Relaxed structures: Li2CaZrAs4

Biaxial strain was applied to Li2CaZrAs4 in the (110) plane. Positive strain is tensile. Indices refer to the conventional cell of the ordered crystal (P4mm). The atoms and the rest of the lattice relaxed, so that the only stress is the imposed one.

Li2CaZrAs4 (P4mm), relaxed in PBEsol (VASP):
{"group": "P4mm", "cell": {"a": 3.772, "c": 10.455}, "sites": [["As", "1a", 0, 0, 0.6545], ["As", "1b", 0.5, 0.5, 0.3193], ["As", "2c", 0, 0.5, 0.02], ["Ca", "1b", 0.5, 0.5, 0.7794], ["Li", "2c", 0, 0.5, 0.4924], ["Zr", "1a", 0, 0, 0.222]]}

Li2CaZrAs4 (P4mm), relaxed in LAK (VASP):
{"group": "P4mm", "cell": {"a": 3.827, "c": 10.703}, "sites": [["As", "1a", 0, 0, 0.6527], ["As", "1b", 0.5, 0.5, 0.3225], ["As", "2c", 0, 0.5, 0.0192], ["Ca", "1b", 0.5, 0.5, 0.7783], ["Li", "2c", 0, 0.5, 0.4944], ["Zr", "1a", 0, 0, 0.2193]]}

Li2CaZrAs4 (P4mm), relaxed in optB88-vdW (SIESTA):
{"group": "P4mm", "cell": {"a": 3.848, "c": 10.55}, "sites": [["As", "1a", 0, 0, 0.6555], ["As", "1b", 0.5, 0.5, 0.3211], ["As", "2c", 0, 0.5, 0.0184], ["Ca", "1b", 0.5, 0.5, 0.7775], ["Li", "2c", 0, 0.5, 0.4938], ["Zr", "1a", 0, 0, 0.2215]]}

Li2CaZrAs4 (P4mm), -0.75% biaxial strain in the (110) plane, relaxed in r2SCAN (VASP):
{"group": "Cmm2", "cell": {"a": 5.33, "b": 5.396, "c": 10.508}, "sites": [["As", "2a", 0, 0, 0.6521], ["As", "2b", 0, 0.5, 0.3223], ["As", "4c", 0.25, 0.25, 0.0196], ["Ca", "2b", 0, 0.5, 0.7781], ["Li", "4c", 0.25, 0.25, 0.4935], ["Zr", "2a", 0, 0, 0.2213]]}

Li2CaZrAs4 (P4mm), -0.75% biaxial strain in the (110) plane, relaxed in PBEsol (VASP):
{"group": "Cmm2", "cell": {"a": 5.294, "b": 5.358, "c": 10.377}, "sites": [["As", "2a", 0, 0, 0.6546], ["As", "2b", 0, 0.5, 0.3198], ["As", "4c", 0.25, 0.25, 0.0194], ["Ca", "2b", 0, 0.5, 0.7789], ["Li", "4c", 0.25, 0.25, 0.4926], ["Zr", "2a", 0, 0, 0.2227]]}

Li2CaZrAs4 (P4mm), -0.75% biaxial strain in the (110) plane, relaxed in LAK (VASP):
{"group": "Cmm2", "cell": {"a": 5.373, "b": 5.44, "c": 10.616}, "sites": [["As", "2a", 0, 0, 0.6527], ["As", "2b", 0, 0.5, 0.3231], ["As", "4c", 0.25, 0.25, 0.0186], ["Ca", "2b", 0, 0.5, 0.7778], ["Li", "4c", 0.25, 0.25, 0.4945], ["Zr", "2a", 0, 0, 0.2201]]}

Li2CaZrAs4 (P4mm), -0.75% biaxial strain in the (110) plane, relaxed in optB88-vdW (SIESTA):
{"group": "Cmm2", "cell": {"a": 5.401, "b": 5.468, "c": 10.473}, "sites": [["As", "2a", 0, 0, 0.6556], ["As", "2b", 0, 0.5, 0.3216], ["As", "4c", 0.25, 0.25, 0.0179], ["Ca", "2b", 0, 0.5, 0.7769], ["Li", "4c", 0.25, 0.25, 0.494], ["Zr", "2a", 0, 0, 0.2223]]}

Li2CaZrAs4 (P4mm), +0.75% biaxial strain in the (110) plane, relaxed in r2SCAN (VASP):
{"group": "Cmm2", "cell": {"a": 5.345, "b": 5.41, "c": 10.667}, "sites": [["As", "2a", 0, 0, 0.3481], ["As", "2b", 0, 0.5, 0.6789], ["As", "4c", 0.25, 0.25, 0.9795], ["Ca", "2b", 0, 0.5, 0.2211], ["Li", "4c", 0.25, 0.25, 0.5065], ["Zr", "2a", 0, 0, 0.78]]}

Li2CaZrAs4 (P4mm), +0.75% biaxial strain in the (110) plane, relaxed in PBEsol (VASP):
{"group": "Cmm2", "cell": {"a": 5.311, "b": 5.374, "c": 10.534}, "sites": [["As", "2a", 0, 0, 0.3457], ["As", "2b", 0, 0.5, 0.6813], ["As", "4c", 0.25, 0.25, 0.9794], ["Ca", "2b", 0, 0.5, 0.22], ["Li", "4c", 0.25, 0.25, 0.5078], ["Zr", "2a", 0, 0, 0.7786]]}

Li2CaZrAs4 (P4mm), +0.75% biaxial strain in the (110) plane, relaxed in LAK (VASP):
{"group": "Cmm2", "cell": {"a": 5.386, "b": 5.454, "c": 10.777}, "sites": [["As", "2a", 0, 0, 0.3472], ["As", "2b", 0, 0.5, 0.6782], ["As", "4c", 0.25, 0.25, 0.9806], ["Ca", "2b", 0, 0.5, 0.2205], ["Li", "4c", 0.25, 0.25, 0.5057], ["Zr", "2a", 0, 0, 0.7816]]}

Li2CaZrAs4 (P4mm), +0.75% biaxial strain in the (110) plane, relaxed in optB88-vdW (SIESTA):
{"group": "Cmm2", "cell": {"a": 5.419, "b": 5.483, "c": 10.631}, "sites": [["As", "2a", 0, 0, 0.3448], ["As", "2b", 0, 0.5, 0.6795], ["As", "4c", 0.25, 0.25, 0.981], ["Ca", "2b", 0, 0.5, 0.2218], ["Li", "4c", 0.25, 0.25, 0.5064], ["Zr", "2a", 0, 0, 0.7791]]}

Li2CaZrAs4 (P4mm), +1.5% biaxial strain in the (110) plane, relaxed in r2SCAN (VASP):
{"group": "Cmm2", "cell": {"a": 5.324, "b": 5.451, "c": 10.746}, "sites": [["As", "2a", 0, 0, 0.3482], ["As", "2b", 0, 0.5, 0.6795], ["As", "4c", 0.25, 0.25, 0.979], ["Ca", "2b", 0, 0.5, 0.2207], ["Li", "4c", 0.25, 0.25, 0.5064], ["Zr", "2a", 0, 0, 0.7807]]}

Li2CaZrAs4 (P4mm), +1.5% biaxial strain in the (110) plane, relaxed in PBEsol (VASP):
{"group": "Cmm2", "cell": {"a": 5.291, "b": 5.414, "c": 10.613}, "sites": [["As", "2a", 0, 0, 0.346], ["As", "2b", 0, 0.5, 0.6819], ["As", "4c", 0.25, 0.25, 0.9788], ["Ca", "2b", 0, 0.5, 0.2196], ["Li", "4c", 0.25, 0.25, 0.5079], ["Zr", "2a", 0, 0, 0.7791]]}

Li2CaZrAs4 (P4mm), +1.5% biaxial strain in the (110) plane, relaxed in LAK (VASP):
{"group": "Cmm2", "cell": {"a": 5.365, "b": 5.494, "c": 10.857}, "sites": [["As", "2a", 0, 0, 0.3474], ["As", "2b", 0, 0.5, 0.6787], ["As", "4c", 0.25, 0.25, 0.98], ["Ca", "2b", 0, 0.5, 0.2206], ["Li", "4c", 0.25, 0.25, 0.5056], ["Zr", "2a", 0, 0, 0.7821]]}

Li2CaZrAs4 (P4mm), +1.5% biaxial strain in the (110) plane, relaxed in optB88-vdW (SIESTA):
{"group": "Cmm2", "cell": {"a": 5.399, "b": 5.524, "c": 10.71}, "sites": [["As", "2a", 0, 0, 0.3448], ["As", "2b", 0, 0.5, 0.6802], ["As", "4c", 0.25, 0.25, 0.9805], ["Ca", "2b", 0, 0.5, 0.2211], ["Li", "4c", 0.25, 0.25, 0.5065], ["Zr", "2a", 0, 0, 0.7798]]}

Li2CaZrAs4 (P4mm), +1.5% biaxial strain in the (110) plane, other dimensions held, relaxed in r2SCAN (VASP):
{"group": "Cmm2", "cell": {"a": 5.37, "b": 5.451, "c": 10.746}, "sites": [["As", "2a", 0, 0, 0.3481], ["As", "2b", 0, 0.5, 0.6797], ["As", "4c", 0.25, 0.25, 0.9789], ["Ca", "2b", 0, 0.5, 0.221], ["Li", "4c", 0.25, 0.25, 0.5063], ["Zr", "2a", 0, 0, 0.7809]]}

Li2CaZrAs4 (P4mm), +1.5% biaxial strain in the (110) plane, other dimensions held, relaxed in PBEsol (VASP):
{"group": "Cmm2", "cell": {"a": 5.334, "b": 5.414, "c": 10.613}, "sites": [["As", "2a", 0, 0, 0.3459], ["As", "2b", 0, 0.5, 0.6821], ["As", "4c", 0.25, 0.25, 0.9786], ["Ca", "2b", 0, 0.5, 0.2197], ["Li", "4c", 0.25, 0.25, 0.508], ["Zr", "2a", 0, 0, 0.7792]]}

Li2CaZrAs4 (P4mm), +1.5% biaxial strain in the (110) plane, other dimensions held, relaxed in LAK (VASP):
{"group": "Cmm2", "cell": {"a": 5.413, "b": 5.494, "c": 10.857}, "sites": [["As", "2a", 0, 0, 0.3473], ["As", "2b", 0, 0.5, 0.6789], ["As", "4c", 0.25, 0.25, 0.9798], ["Ca", "2b", 0, 0.5, 0.2208], ["Li", "4c", 0.25, 0.25, 0.5057], ["Zr", "2a", 0, 0, 0.7822]]}

Li2CaZrAs4 (P4mm), +1.5% biaxial strain in the (110) plane, other dimensions held, relaxed in optB88-vdW (SIESTA):
{"group": "Cmm2", "cell": {"a": 5.442, "b": 5.524, "c": 10.71}, "sites": [["As", "2a", 0, 0, 0.3447], ["As", "2b", 0, 0.5, 0.6805], ["As", "4c", 0.25, 0.25, 0.9804], ["Ca", "2b", 0, 0.5, 0.2212], ["Li", "4c", 0.25, 0.25, 0.5065], ["Zr", "2a", 0, 0, 0.7799]]}
